Relaxed structures: RuP4

Films of RuP4 with (001) faces were cut to different thicknesses. Each has the bulk's composition, and bare surfaces. The in-plane lattice was held at the bulk's, and all atoms relaxed.

The (001) surface of RuP4 (P-1), 4.7 Å film, relaxed in PBE (Quantum ESPRESSO):
10
Lattice="4.7454 -0.0019 0 -1.3067 7.0803 0 0 0 17.0207" pbc="T T F"
P 1.961 7.065 6.486
P 0.077 1.704 6.621
Ru 4.041 3.636 7.745
P 1.72 0.647 7.951
P 2.612 5.418 7.963
P 3.073 2.145 9.069
P 0.874 4.454 9.057
Ru -0.555 6.236 9.276
P -0.03 1.09 10.399
P 1.525 2.807 10.535

The (001) surface of RuP4 (P-1), 11.7 Å film, relaxed in PBE (Quantum ESPRESSO):
25
Lattice="4.7454 -0.0019 0 -1.3067 7.0803 0 0 0 24.0614" pbc="T T F"
P 2.038 6.974 6.63
P 0.226 1.51 6.686
Ru 3.992 3.453 7.486
P 2.782 5.392 8.016
P 1.712 0.607 8.099
P 0.755 4.594 8.792
P 2.999 2.213 9.02
Ru -0.489 6.289 9.727
P 1.653 3.376 10.402
P 4.16 1.031 10.535
P 3.419 4.537 11.148
P 1.117 6.98 11.333
Ru 0.047 2.794 12.031
P 2.415 5.686 12.728
P 1.42 1.048 12.914
P 0.679 4.554 13.526
P 3.186 2.21 13.659
Ru -0.724 6.379 14.334
P 1.84 3.373 15.042
P 4.084 0.991 15.269
P 2.057 0.194 16.046
P 3.127 4.978 15.963
Ru 0.847 2.133 16.576
P -0.132 4.077 17.376
P 1.494 5.692 17.432

The (001) surface of RuP4 (P-1), 18.8 Å film, relaxed in PBE (Quantum ESPRESSO):
40
Lattice="4.7454 -0.0019 0 -1.3067 7.0803 0 0 0 31.1022" pbc="T T F"
P 2.039 6.974 6.628
P 0.226 1.511 6.685
Ru 3.992 3.453 7.485
P 2.783 5.392 8.015
P 1.714 0.608 8.096
P 0.754 4.594 8.791
P 2.998 2.214 9.019
Ru -0.486 6.29 9.725
P 1.652 3.377 10.403
P 4.159 1.033 10.534
P 3.418 4.544 11.145
P 1.118 6.98 11.335
Ru 0.038 2.8 12.024
P 2.414 5.676 12.735
P 1.408 1.051 12.905
P 0.684 4.54 13.541
P 3.167 2.245 13.658
Ru -0.702 6.357 14.343
P 1.795 3.403 15.113
P 4.081 1.025 15.208
P 2.111 0.274 15.894
P 3.092 4.976 15.989
Ru 0.843 2.024 16.759
P 1.719 6.135 17.444
P -0.543 3.841 17.561
P 0.039 0.25 18.197
P 2.472 2.703 18.367
Ru 0.103 5.581 19.078
P 3.768 1.399 19.767
P 1.468 3.835 19.957
P 2.033 0.266 20.568
P 3.234 5.002 20.7
Ru 0.627 2.091 21.377
P 1.888 6.166 22.083
P -0.614 3.787 22.311
P 4.479 0.691 23.006
P 2.104 2.987 23.087
Ru 0.894 4.927 23.617
P -0.085 6.87 24.418
P 2.847 1.405 24.474
